Relaxed structures: La2Rh3NiAs4

The amount of Ge in La2Rh3NiAs4 was varied, by putting it in place of one As atom (site 3 of 3) in cells of 40, 20 and 10 atoms. In each cell the atoms and the lattice relaxed.

La2Rh3NiAs4 (P-4m2), relaxed in PBEsol (our DFT code):
{"group": "P-4m2", "cell": {"a": 4.294, "c": 9.707}, "sites": [["As", "1c", 0.5, 0.5, 0.5], ["As", "1d", 0, 0, 0.5], ["As", "2g", 0, 0.5, 0.8723], ["La", "2g", 0, 0.5, 0.2503], ["Ni", "1a", 0, 0, 0], ["Rh", "1b", 0.5, 0.5, 0], ["Rh", "2g", 0, 0.5, 0.62]]}

La2Rh3NiAs4 (P-4m2), relaxed in LDA (VASP):
{"group": "P-4m2", "cell": {"a": 4.273, "c": 9.643}, "sites": [["As", "1c", 0.5, 0.5, 0.5], ["As", "1d", 0, 0, 0.5], ["As", "2g", 0, 0.5, 0.8728], ["La", "2g", 0, 0.5, 0.25], ["Ni", "1a", 0, 0, 0], ["Rh", "1b", 0.5, 0.5, 0], ["Rh", "2g", 0, 0.5, 0.6204]]}

La2Rh3NiAs4 (P-4m2), relaxed in HSE06 (our DFT code):
{"group": "P-4m2", "cell": {"a": 4.335, "c": 9.632}, "sites": [["As", "1c", 0.5, 0.5, 0.5], ["As", "1d", 0, 0, 0.5], ["As", "2g", 0, 0.5, 0.8741], ["La", "2g", 0, 0.5, 0.2511], ["Ni", "1a", 0, 0, 0], ["Rh", "1b", 0.5, 0.5, 0], ["Rh", "2g", 0, 0.5, 0.6145]]}

Ge substituting for As (site 3 of 3) in La2Rh3NiAs4 (P-4m2), 6.25% Ge, relaxed in r2SCAN (our DFT code) (doubtful: the cells may differ in a second way, such as a distortion that only some of them made, so their differences needn't come from the stated change):
40
Lattice="0 8.7116 0 -8.6991 0 0 4.3496 4.3558 9.7102" pbc="T T T"
Ni -4.35 0.019 0.007
Rh -6.451 2.178 0.003
Rh -2.248 2.178 0.003
Ni -4.35 4.337 0.007
Ni 0 4.417 0.009
Rh -6.483 6.534 0.003
Rh -2.216 6.534 0.003
Ni 0 8.651 0.009
As -6.538 4.352 1.222
As -2.161 4.352 1.222
As -6.538 8.716 1.222
As -2.161 8.716 1.222
La 0 2.178 2.406
La -4.35 6.534 2.431
La 0 6.534 2.44
La -4.35 2.178 2.459
Rh -6.53 4.354 3.713
Rh -2.169 4.354 3.713
Rh -6.53 8.713 3.713
Rh -2.169 8.713 3.713
As -4.35 4.356 4.849
As -6.521 6.534 4.845
As -2.178 6.534 4.845
As -4.35 8.711 4.849
As 0 4.345 4.865
As 0 8.722 4.865
As -2.17 10.89 4.861
As 2.17 10.89 4.861
Rh -4.35 6.534 6.003
Rh 0 6.534 5.967
Rh -4.35 10.89 5.988
Rh 0 10.89 6.02
La -2.203 4.371 7.274
La 2.203 4.371 7.274
La -2.203 8.696 7.274
La 2.203 8.696 7.274
As 0 6.534 8.436
As -4.35 6.534 8.513
As -4.35 10.89 8.475
Ge 0 10.89 8.499

Ge substituting for As (site 3 of 3) in La2Rh3NiAs4 (P-4m2), 6.25% Ge, relaxed in PBEsol (our DFT code):
40
Lattice="0 8.5961 0 -8.5794 0 0 4.2897 4.2981 9.7148" pbc="T T T"
Ni -4.29 0.048 0.017
Ni -4.29 4.25 0.017
Rh -6.452 6.447 0.008
Rh -2.127 6.447 0.008
As -6.428 4.296 1.235
As -2.151 4.296 1.235
As -6.428 8.598 1.235
As -2.151 8.598 1.235
La 0 2.149 2.416
La -4.29 6.447 2.421
La 0 6.447 2.443
La -4.29 2.149 2.453
Rh -6.443 4.296 3.687
Rh -2.137 4.296 3.687
Rh -6.443 8.598 3.687
Rh -2.137 8.598 3.687
As -4.29 4.299 4.848
As -6.434 6.447 4.847
As -2.145 6.447 4.847
As -4.29 8.595 4.848
As 0 4.287 4.872
As 0 8.607 4.872
As -2.136 10.745 4.863
As 2.136 10.745 4.863
Rh -4.29 6.447 6.023
Rh 0 6.447 6.008
Rh -4.29 10.745 6.007
Rh 0 10.745 6.063
La -2.16 4.309 7.276
La 2.16 4.309 7.276
La -2.16 8.585 7.276
La 2.16 8.585 7.276
As -4.29 6.447 8.482
As 0 6.447 8.451
As -4.29 10.745 8.454
Ge 0 10.745 8.526
Rh -2.128 6.447 9.714
Rh 2.128 6.447 9.714
Ni -4.29 8.616 9.708
Ni -4.29 12.874 9.708

Ge substituting for As (site 3 of 3) in La2Rh3NiAs4 (P-4m2), 6.25% Ge, relaxed in HSE06 (our DFT code) (doubtful: the cells may differ in a second way, such as a distortion that only some of them made, so their differences needn't come from the stated change):
40
Lattice="0 8.6653 0 -8.7183 0 0 4.3592 4.3326 9.6157" pbc="T T T"
Rh -6.347 2.166 0.021
Rh -2.371 2.166 0.021
Ni 0 4.409 0.017
Rh -6.41 6.499 0.013
Rh -2.308 6.499 0.013
Ni 0 8.589 0.017
As -6.606 4.323 1.2
As -2.112 4.323 1.2
As -6.606 8.675 1.2
As -2.112 8.675 1.2
La 0 2.166 2.373
La -4.359 6.499 2.444
La 0 6.499 2.4
La -4.359 2.166 2.469
Rh -6.536 4.329 3.714
Rh -2.182 4.329 3.714
Rh -6.536 8.668 3.714
Rh -2.182 8.668 3.714
As -4.359 4.331 4.802
As 0 4.321 4.794
As -6.526 6.499 4.803
As -2.192 6.499 4.803
As -4.359 8.666 4.802
As 0 8.677 4.794
As -2.182 10.832 4.831
As 2.182 10.832 4.831
Rh 0 6.499 5.846
Rh -4.359 6.499 5.919
Rh -4.359 10.832 5.917
Rh 0 10.832 5.902
La -2.238 4.356 7.199
La 2.238 4.356 7.199
La -2.238 8.642 7.199
La 2.238 8.642 7.199
As 0 6.499 8.303
As -4.359 10.832 8.436
Ge 0 10.832 8.374
As -4.359 6.499 8.478
Ni 0 4.345 9.605
Ni 0 8.653 9.605

Ge substituting for As (site 3 of 3) in La2Rh3NiAs4 (P-4m2), 12.5% Ge, relaxed in r2SCAN (our DFT code):
20
Lattice="-4.3663 4.3828 0 -4.3663 -4.3828 0 4.3663 0 9.6332" pbc="T T T"
Ni -4.366 -4.347 0.01
Rh -2.182 -2.191 0.006
Ni -4.366 -0.036 0.01
Rh -2.185 2.191 0.006
As -6.549 0 1.194
As -2.183 0 1.194
La -4.366 -2.191 2.444
La -4.366 2.191 2.413
Rh -6.549 0 3.688
Rh -2.183 0 3.688
As -2.184 -2.191 4.812
As -4.366 -0.002 4.822
As 0 0.002 4.822
As -2.182 2.191 4.812
Rh 0 -2.191 5.925
Rh 0 2.191 5.957
La -2.183 0 7.198
La 2.183 0 7.198
As 0 -2.191 8.41
Ge 0 2.191 8.457

Ge substituting for As (site 3 of 3) in La2Rh3NiAs4 (P-4m2), 12.5% Ge, relaxed in PBEsol (our DFT code):
20
Lattice="-4.31 4.3245 0 -4.31 -4.3245 0 4.31 0 9.6282" pbc="T T T"
Ni -4.31 -4.276 0.012
Rh -6.448 -2.162 0.006
Rh -2.172 -2.162 0.006
Ni -4.31 -0.049 0.012
As -6.465 0 1.205
As -2.155 0 1.205
La -4.31 -2.162 2.441
La -4.31 2.162 2.401
Rh -6.465 0 3.66
Rh -2.155 0 3.66
As -2.157 -2.162 4.809
As -4.31 -0.003 4.818
As 0 0.003 4.818
As -2.153 2.162 4.809
Rh 0 -2.162 5.942
Rh 0 2.162 5.984
La -2.155 0 7.199
La 2.155 0 7.199
As 0 -2.162 8.384
Ge 0 2.162 8.454

Ge substituting for As (site 3 of 3) in La2Rh3NiAs4 (P-4m2), 12.5% Ge, relaxed in HSE06 (our DFT code):
20
Lattice="-4.3693 4.3835 0 -4.3693 -4.3835 0 4.3693 0 9.4977" pbc="T T T"
Ni -4.369 -4.332 0.017
Rh -2.185 -2.192 0.006
Ni -4.369 -0.052 0.017
Rh -2.184 2.192 0.006
As -6.554 0 1.146
As -2.185 0 1.146
La -4.369 -2.192 2.421
La -4.369 2.192 2.39
Rh -6.554 0 3.672
Rh -2.185 0 3.672
As -2.187 -2.192 4.745
As -2.182 2.192 4.745
As -4.369 -0.005 4.752
As 0 0.005 4.752
Rh 0 -2.192 5.801
Rh 0 2.192 5.841
La -2.185 0 7.086
La 2.185 0 7.086
As 0 -2.192 8.311
Ge 0 2.192 8.37

Ge substituting for As (site 3 of 3) in La2Rh3NiAs4 (P-4m2), 25% Ge, relaxed in r2SCAN (our DFT code):
10
Lattice="4.3495 0 0 0 4.3803 0 0 0 9.6851" pbc="T T T"
Ni 0 0 0.017
Rh 2.175 2.19 0.012
As 2.175 0 1.2
La 0 2.19 2.451
Rh 2.175 0 3.699
As 2.175 2.19 4.836
As 0 0 4.853
Rh 0 2.19 5.979
La 2.175 0 7.217
Ge 0 2.19 8.478

Ge substituting for As (site 3 of 3) in La2Rh3NiAs4 (P-4m2), 25% Ge, relaxed in PBEsol (our DFT code):
10
Lattice="4.3002 0 0 0 4.3272 0 0 0 9.6588" pbc="T T T"
Ni 0 0 0.02
Rh 2.15 2.164 0.014
As 2.15 0 1.204
La 0 2.164 2.44
Rh 2.15 0 3.664
As 0 0 4.837
As 2.15 2.164 4.822
Rh 0 2.164 5.984
La 2.15 0 7.199
Ge 0 2.164 8.45

Ge substituting for As (site 3 of 3) in La2Rh3NiAs4 (P-4m2), 25% Ge, relaxed in LDA (VASP):
10
Lattice="4.2814 0 0 0 4.3078 0 0 0 9.5907" pbc="T T T"
Ni 0 0 0.022
Rh 2.141 2.154 0.013
As 2.141 0 1.189
La 0 2.154 2.418
Rh 2.141 0 3.634
As 0 0 4.803
As 2.141 2.154 4.789
Rh 0 2.154 5.946
La 2.141 0 7.153
Ge 0 2.154 8.395

Ge substituting for As (site 3 of 3) in La2Rh3NiAs4 (P-4m2), 25% Ge, relaxed in HSE06 (our DFT code):
10
Lattice="4.3452 0 0 0 4.3711 0 0 0 9.5877" pbc="T T T"
Ni 0 0 0.034
Rh 2.173 2.186 0.006
As 2.173 0 1.174
La 0 2.186 2.436
Rh 2.173 0 3.696
As 0 0 4.802
As 2.173 2.186 4.789
Rh 0 2.186 5.882
La 2.173 0 7.128
Ge 0 2.186 8.403
